Relaxed structures: WMoTe4

Sheets with different numbers of (010) layers were taken from layered WMoTe4, stacked as in the bulk. Indices refer to the conventional cell of the ordered crystal (Cmm2). Each sheet stands free in vacuum, and its atoms and in-plane lattice relaxed.

WMoTe4 (Cmm2), relaxed in rVV10:
{"group": "Cmm2", "cell": {"a": 3.614, "b": 14.478, "c": 6.218}, "sites": [["Mo", "2b", 0, 0.5, 0.502], ["Te", "4e", 0, 0.1262, 0.6669], ["Te", "4e", 0, 0.3741, 0.1676], ["W", "2a", 0, 0, 0.0001]]}

A sheet of WMoTe4 (Cmm2), 1 layer, relaxed in r2SCAN+rVV10:
6
Lattice="3.5391 0 0 0 6.1316 0 0 0 16.6547" pbc="T T F"
Te 1.77 1.028 6.534
Te 0 4.091 6.53
Mo 1.77 3.075 8.327
W 0 6.131 8.327
Te 1.77 1.028 10.121
Te 0 4.091 10.125

A sheet of WMoTe4 (Cmm2), 1 layer, relaxed in rVV10:
6
Lattice="3.5925 0 0 0 6.2245 0 0 0 16.6547" pbc="T T F"
Te 1.796 1.044 6.501
Te 0 4.152 6.498
Mo 1.796 3.121 8.327
W 0 6.224 8.327
Te 1.796 1.044 10.154
Te 0 4.152 10.156

A sheet of WMoTe4 (Cmm2), 2 layers, relaxed in r2SCAN+rVV10:
12
Lattice="3.5458 0 0 0 6.128 0 0 0 23.8928" pbc="T T F"
Te 1.773 1.027 6.515
Te 0 4.088 6.511
W 0 0 8.307
Mo 1.773 3.074 8.307
Te 1.773 1.027 10.1
Te 0 4.088 10.105
Te 0 1.027 13.792
Te 1.773 4.088 13.788
W 1.773 0 15.586
Mo 0 3.074 15.586
Te 0 1.027 17.378
Te 1.773 4.088 17.382

A sheet of WMoTe4 (Cmm2), 2 layers, relaxed in rVV10:
12
Lattice="3.6024 0 0 0 6.2213 0 0 0 23.8928" pbc="T T F"
Te 1.801 1.043 6.495
Te 0 4.149 6.491
W 0 0 8.319
Mo 1.801 3.121 8.319
Te 1.801 1.043 10.144
Te 0 4.15 10.148
Te 0 1.043 13.749
Te 1.801 4.15 13.745
W 1.801 0 15.574
Mo 0 3.121 15.574
Te 0 1.043 17.398
Te 1.801 4.149 17.402

A sheet of WMoTe4 (Cmm2), 3 layers, relaxed in r2SCAN+rVV10:
18
Lattice="3.5479 0 0 0 6.1253 0 0 0 31.1308" pbc="T T F"
Te 1.774 1.028 6.506
Te 0 4.087 6.502
W 0 0.002 8.298
Mo 1.774 3.075 8.298
Te 1.774 1.029 10.091
Te 0 4.088 10.096
Te 0 1.023 13.773
Te 1.774 4.082 13.768
Mo 0 3.07 15.565
W 1.774 6.121 15.565
Te 0 1.023 17.358
Te 1.774 4.082 17.363
Te 1.774 1.029 21.039
Te 0 4.088 21.035
W 0 0.002 22.833
Mo 1.774 3.075 22.833
Te 1.774 1.028 24.625
Te 0 4.087 24.629

A sheet of WMoTe4 (Cmm2), 3 layers, relaxed in rVV10:
18
Lattice="3.6062 0 0 0 6.2204 0 0 0 31.1308" pbc="T T F"
Te 1.803 1.043 6.497
Te 0 4.149 6.494
W 0 0.001 8.321
Mo 1.803 3.122 8.321
Te 1.803 1.044 10.145
Te 0 4.15 10.15
Te 0 1.042 13.742
Te 1.803 4.148 13.737
Mo 0 3.121 15.565
W 1.803 6.219 15.565
Te 0 1.042 17.389
Te 1.803 4.148 17.394
Te 1.803 1.044 20.986
Te 0 4.15 20.981
W 0 0.001 22.81
Mo 1.803 3.122 22.81
Te 1.803 1.043 24.634
Te 0 4.149 24.637
